Relaxed structures: CsRbTlSb

Films of CsRbTlSb with (010) faces were cut to different thicknesses. Each has the bulk's composition, and bare surfaces. Indices refer to the conventional cell of the ordered crystal (Imm2). The in-plane lattice was held at the bulk's, and all atoms relaxed.

CsRbTlSb (Imm2), relaxed in HSE06:
{"group": "Imm2", "cell": {"a": 4.645, "b": 6.377, "c": 12.071}, "sites": [["Cs", "2a", 0, 0, 0.999], ["Rb", "2b", 0, 0.5, 0.8162], ["Sb", "2a", 0, 0, 0.5697], ["Tl", "2b", 0, 0.5, 0.2254]]}

CsRbTlSb (Imm2), relaxed in PBEsol:
{"group": "Imm2", "cell": {"a": 4.606, "b": 6.203, "c": 11.658}, "sites": [["Cs", "2a", 0, 0, 0.9989], ["Rb", "2b", 0, 0.5, 0.8113], ["Sb", "2a", 0, 0, 0.5693], ["Tl", "2b", 0, 0.5, 0.2308]]}

The (010) surface of CsRbTlSb (Imm2), 6.2 Å film, relaxed in HSE06:
8
Lattice="12.0767 0 0 0 4.6441 0 0 0 16.105" pbc="T T F"
Cs 6.599 2.322 5.596
Rb 1.545 0 6.647
Tl 9.671 0 6.678
Sb 11.045 2.322 8.034
Sb 5.007 0 8.071
Tl 3.632 2.322 9.427
Rb 7.583 2.322 9.458
Cs 0.561 0 10.509

The (010) surface of CsRbTlSb (Imm2), 6.2 Å film, relaxed in PBEsol:
8
Lattice="11.6352 0 0 0 4.6101 0 0 0 16.105" pbc="T T F"
Cs 6.403 2.305 5.624
Rb 1.475 0 6.603
Tl 9.262 0 6.751
Sb 4.846 0 8.042
Sb 10.663 2.305 8.063
Tl 3.445 2.305 9.354
Rb 7.293 2.305 9.502
Cs 0.586 0 10.481

The (010) surface of CsRbTlSb (Imm2), 6.2 Å film, relaxed in r2SCAN:
8
Lattice="11.9367 0 0 0 4.6691 0 0 0 16.105" pbc="T T F"
Cs 6.577 2.335 5.595
Rb 1.503 0 6.627
Tl 9.54 0 6.691
Sb 4.938 0 8.053
Sb 10.906 2.335 8.052
Tl 3.571 2.335 9.414
Rb 7.471 2.335 9.478
Cs 0.608 0 10.51

The (010) surface of CsRbTlSb (Imm2), 9.3 Å film, relaxed in HSE06:
12
Lattice="12.0767 0 0 0 4.6441 0 0 0 19.2099" pbc="T T F"
Rb 1.352 0 5.611
Tl 9.31 0 6.035
Cs 6.302 2.322 6.498
Sb 11.066 2.322 6.618
Cs 0.363 0 9.605
Sb 5.665 0 9.605
Tl 3.712 2.322 9.605
Rb 8.703 2.322 9.605
Sb 11.066 2.322 12.592
Cs 6.302 2.322 12.712
Tl 9.31 0 13.174
Rb 1.352 0 13.599

The (010) surface of CsRbTlSb (Imm2), 9.3 Å film, relaxed in PBEsol:
12
Lattice="11.6352 0 0 0 4.6101 0 0 0 19.2099" pbc="T T F"
Rb 1.539 0 5.952
Tl 8.948 0 6.266
Cs 6.018 2.305 6.541
Sb 10.716 2.305 6.682
Cs 0.277 0 9.605
Sb 5.345 0 9.605
Tl 3.405 2.305 9.605
Rb 8.311 2.305 9.605
Sb 10.716 2.305 12.528
Cs 6.018 2.305 12.669
Tl 8.948 0 12.944
Rb 1.539 0 13.258

The (010) surface of CsRbTlSb (Imm2), 9.3 Å film, relaxed in r2SCAN:
12
Lattice="11.9367 0 0 0 4.6691 0 0 0 19.2099" pbc="T T F"
Rb 1.506 0 5.912
Tl 9.205 0 6.087
Cs 6.23 2.335 6.495
Sb 10.953 2.335 6.648
Cs 0.27 0 9.605
Sb 5.493 0 9.605
Tl 3.546 2.335 9.605
Rb 8.542 2.335 9.605
Sb 10.953 2.335 12.562
Cs 6.23 2.335 12.715
Tl 9.205 0 13.123
Rb 1.506 0 13.298

The (010) surface of CsRbTlSb (Imm2), 12.4 Å film, relaxed in HSE06:
16
Lattice="12.0767 0 0 0 4.6441 0 0 0 22.3149" pbc="T T F"
Cs 6.423 2.322 5.737
Tl 9.593 0 6.018
Rb 1.77 0 6.357
Sb 11.168 2.322 7.057
Sb 5.079 0 8.47
Rb 8.131 2.322 9.289
Tl 3.501 2.322 9.559
Cs 12.055 0 9.902
Cs 6.016 2.322 12.413
Tl 9.539 0 12.756
Rb 2.092 0 13.026
Sb 11.117 2.322 13.845
Sb 5.13 0 15.258
Rb 7.808 2.322 15.958
Tl 3.555 2.322 16.297
Cs 0.385 0 16.578

The (010) surface of CsRbTlSb (Imm2), 12.4 Å film, relaxed in PBEsol:
16
Lattice="11.6352 0 0 0 4.6101 0 0 0 22.3149" pbc="T T F"
Cs 6.153 2.305 5.961
Tl 9.183 0 6.286
Rb 1.795 0 6.457
Sb 10.834 2.305 7.136
Sb 4.892 0 8.655
Rb 7.896 2.305 9.411
Tl 3.236 2.305 9.631
Cs 11.62 0 9.966
Cs 5.802 2.305 12.349
Tl 9.053 0 12.684
Rb 2.079 0 12.904
Sb 10.709 2.305 13.66
Sb 5.016 0 15.179
Rb 7.613 2.305 15.858
Tl 3.365 2.305 16.029
Cs 0.336 0 16.354

The (010) surface of CsRbTlSb (Imm2), 12.4 Å film, relaxed in r2SCAN:
16
Lattice="11.9367 0 0 0 4.6691 0 0 0 22.3149" pbc="T T F"
Cs 6.356 2.335 5.843
Tl 9.455 0 6.099
Rb 1.785 0 6.418
Sb 11.059 2.335 7.075
Sb 5.008 0 8.592
Rb 8.072 2.335 9.358
Tl 3.387 2.335 9.631
Cs 11.928 0 9.939
Cs 5.96 2.335 12.376
Tl 9.356 0 12.684
Rb 2.103 0 12.957
Sb 10.976 2.335 13.723
Sb 5.09 0 15.24
Rb 7.753 2.335 15.897
Tl 3.487 2.335 16.216
Cs 0.388 0 16.472
